Relaxed structures: Ru3Rh

One point defect at a time was put into Ru3Rh: Rh-on-Ru antisite (next to 12 Ru); Rh vacancy; Ru-on-Rh antisite. The perfect cell has 36 atoms. Its lattice was held, and the atoms relaxed.

Ru3Rh (P-6m2), relaxed in r2SCAN:
{"group": "P-6m2", "cell": {"a": 2.704, "c": 8.565}, "sites": [["Rh", "1b", 0, 0, 0.5], ["Ru", "1a", 0, 0, 0], ["Ru", "2h", "1/3", "2/3", 0.2445]]}

A neutral Rh-on-Ru antisite (next to 12 Ru) in Ru3Rh (P-6m2), 36-atom cell, relaxed in r2SCAN:
{"group": "P-6m2", "cell": {"a": 8.112, "c": 8.565}, "sites": [["Rh", "1a", 0, 0, 0], ["Rh", "1b", 0, 0, 0.5], ["Rh", "1d", "1/3", "2/3", 0.5], ["Rh", "1f", "2/3", "1/3", 0.5], ["Rh", "6m", 0, 0.3336, 0.5], ["Ru", "1c", "1/3", "2/3", 0], ["Ru", "1e", "2/3", "1/3", 0], ["Ru", "6l", 0.0004, 0.3347, 0], ["Ru", "6n", 0.111, 0.5555, 0.2447], ["Ru", "6n", 0.1114, 0.2227, 0.2458], ["Ru", "6n", 0.4447, 0.2223, 0.2446]]}

A neutral Rh-on-Ru antisite (next to 12 Ru) in Ru3Rh (P-6m2), 36-atom cell, relaxed in PBE:
{"group": "P-6m2", "cell": {"a": 8.167, "c": 8.628}, "sites": [["Rh", "1a", 0, 0, 0], ["Rh", "1b", 0, 0, 0.5], ["Rh", "1d", "1/3", "2/3", 0.5], ["Rh", "1f", "2/3", "1/3", 0.5], ["Rh", "6m", 0, 0.3336, 0.5], ["Ru", "1c", "1/3", "2/3", 0], ["Ru", "1e", "2/3", "1/3", 0], ["Ru", "6l", 0.0003, 0.3347, 0], ["Ru", "6n", 0.111, 0.5555, 0.2448], ["Ru", "6n", 0.1114, 0.2228, 0.2458], ["Ru", "6n", 0.4447, 0.2223, 0.2447]]}

A neutral Rh vacancy in Ru3Rh (P-6m2), 36-atom cell, relaxed in r2SCAN:
{"group": "P-6m2", "cell": {"a": 8.112, "c": 8.565}, "sites": [["Rh", "1d", "1/3", "2/3", 0.5], ["Rh", "1f", "2/3", "1/3", 0.5], ["Rh", "6m", 0.3313, 0.001, 0.5], ["Ru", "1a", 0, 0, 0], ["Ru", "1c", "1/3", "2/3", 0], ["Ru", "1e", "2/3", "1/3", 0], ["Ru", "6l", 0.0002, 0.3325, 0], ["Ru", "6n", 0.1089, 0.2178, 0.2464], ["Ru", "6n", 0.1118, 0.5559, 0.2458], ["Ru", "6n", 0.4426, 0.2213, 0.2452]]}

A neutral Rh vacancy in Ru3Rh (P-6m2), 36-atom cell, relaxed in PBE:
{"group": "P-6m2", "cell": {"a": 8.167, "c": 8.628}, "sites": [["Rh", "1d", "1/3", "2/3", 0.5], ["Rh", "1f", "2/3", "1/3", 0.5], ["Rh", "6m", 0.3314, 0.0009, 0.5], ["Ru", "1a", 0, 0, 0], ["Ru", "1c", "1/3", "2/3", 0], ["Ru", "1e", "2/3", "1/3", 0], ["Ru", "6l", 0.0002, 0.3326, 0], ["Ru", "6n", 0.109, 0.2179, 0.2464], ["Ru", "6n", 0.1117, 0.5559, 0.2457], ["Ru", "6n", 0.4427, 0.2213, 0.2452]]}

A neutral Ru-on-Rh antisite in Ru3Rh (P-6m2), 36-atom cell, relaxed in r2SCAN:
{"group": "P-6m2", "cell": {"a": 8.112, "c": 8.565}, "sites": [["Rh", "1d", "1/3", "2/3", 0.5], ["Rh", "1f", "2/3", "1/3", 0.5], ["Rh", "6m", 0.3317, 0.0004, 0.5], ["Ru", "1a", 0, 0, 0], ["Ru", "1b", 0, 0, 0.5], ["Ru", "1c", "1/3", "2/3", 0], ["Ru", "1e", "2/3", "1/3", 0], ["Ru", "6l", 0.3331, 0.0001, 0], ["Ru", "6n", 0.1109, 0.2217, 0.2459], ["Ru", "6n", 0.1112, 0.5556, 0.2449], ["Ru", "6n", 0.4448, 0.2224, 0.2445]]}

A neutral Ru-on-Rh antisite in Ru3Rh (P-6m2), 36-atom cell, relaxed in PBE:
{"group": "P-6m2", "cell": {"a": 8.167, "c": 8.628}, "sites": [["Rh", "1d", "1/3", "2/3", 0.5], ["Rh", "1f", "2/3", "1/3", 0.5], ["Rh", "6m", 0.3317, 0.0004, 0.5], ["Ru", "1a", 0, 0, 0], ["Ru", "1b", 0, 0, 0.5], ["Ru", "1c", "1/3", "2/3", 0], ["Ru", "1e", "2/3", "1/3", 0], ["Ru", "6l", 0.3331, 0.0001, 0], ["Ru", "6n", 0.1109, 0.2217, 0.246], ["Ru", "6n", 0.1112, 0.5556, 0.245], ["Ru", "6n", 0.4447, 0.2224, 0.2446]]}
